Relaxed structures: YCo3AlSi

The Al and Si atoms of YCo3AlSi were arranged in different patterns on the sites that they share. All patterns used one cell of 12 atoms with 4 of these sites, and the atoms and the lattice relaxed.

YCo3AlSi (P-6m2), relaxed in PBE (VASP):
{"group": "P-6m2", "cell": {"a": 5.235, "c": 3.583}, "sites": [["Al", "1f", "2/3", "1/3", 0.5], ["Co", "3j", 0.0088, 0.5044, 0], ["Si", "1d", "1/3", "2/3", 0.5], ["Y", "1b", 0, 0, 0.5]]}
